Crystal record: Mg3CuAl3Ge2 (P-62m)

This crystal was modelled from Mg3PdAl3Ge2 (P-62m) by replacing Pd by Cu.

Our DFT code relaxed the cell in r2SCAN, with our DFT code's soft PAW datasets, plane waves to 500 eV, Gaussian smearing of 0.1 eV. A copy was also relaxed with PBEsol (our DFT code) and the machine-learned potential PET-MAD-S 1.6.

Computing times, on virtual CPUs of a shared AMD EPYC server
Method | k-points | One run
r2SCAN (our DFT code) | 6×6×9 | 50 s on 1 CPU
PBEsol (our DFT code) | 6×6×9 | 30 s on 1 CPU
SCAN+rVV10 (VASP) | 6×6×9 | not given
revTPSS (VASP) | 6×6×9 | not given
HSE06 (our DFT code) | 6×6×9 | 81 s on 6 CPUs
PET-MAD-S 1.6 | n/a | under 1 s on 1 CPU
One run is the wall time to compute the 9-atom cell from scratch, at fixed geometry with those k-points, plus any analysis of its bands, orbitals and charges, which differs between methods.

The resistivity is only the part that phonons cause in a perfect, ordered crystal, by the Boltzmann equation with harmonic phonons and no thermal expansion. In tests, half of 74 compounds measured 1.1 to 2 times r2SCAN's value, or 1.2 to 2.1 times PBEsol's, in part from their defects. A quarter measured more, carbides often several times as much, and a few about a third less than was computed. The mean over directions is the inverse of the mean conductivity, and is near a polycrystal's value.

Property | Method and value
Formation energy (eV/atom) | r2SCAN gives −0.193, PBEsol gives −0.194, PET-MAD-S 1.6 gives −0.181
Volume per atom (Å³) | r2SCAN gives 17.25, PBEsol gives 17.25, PET-MAD-S 1.6 gives 17.25
Resistivity from phonons at 300 K (mean over directions), in μΩ cm | r2SCAN gives 21.8, PBEsol gives 17.4
Bulk modulus (GPa) | PBEsol gives 74, PET-MAD-S 1.6 gives 68

It has no band gap in r2SCAN. It has none in HSE06 either.

At 0 K, r2SCAN finds no imaginary vibration in a supercell of 108 atoms.

data_Mg3CuAl3Ge2
_symmetry_space_group_name_H-M 'P-62m'
_symmetry_Int_Tables_number 189
_cell_length_a 6.677
_cell_length_b 6.677
_cell_length_c 4.02
_cell_angle_alpha 90
_cell_angle_beta 90
_cell_angle_gamma 120
loop_
_atom_site_label
_atom_site_fract_x
_atom_site_fract_y
_atom_site_fract_z
Mg1 0 0.5992 0
Al1 0 0.2384 0.5
Ge1 0.3333 0.6667 0.5
Cu1 0 0 0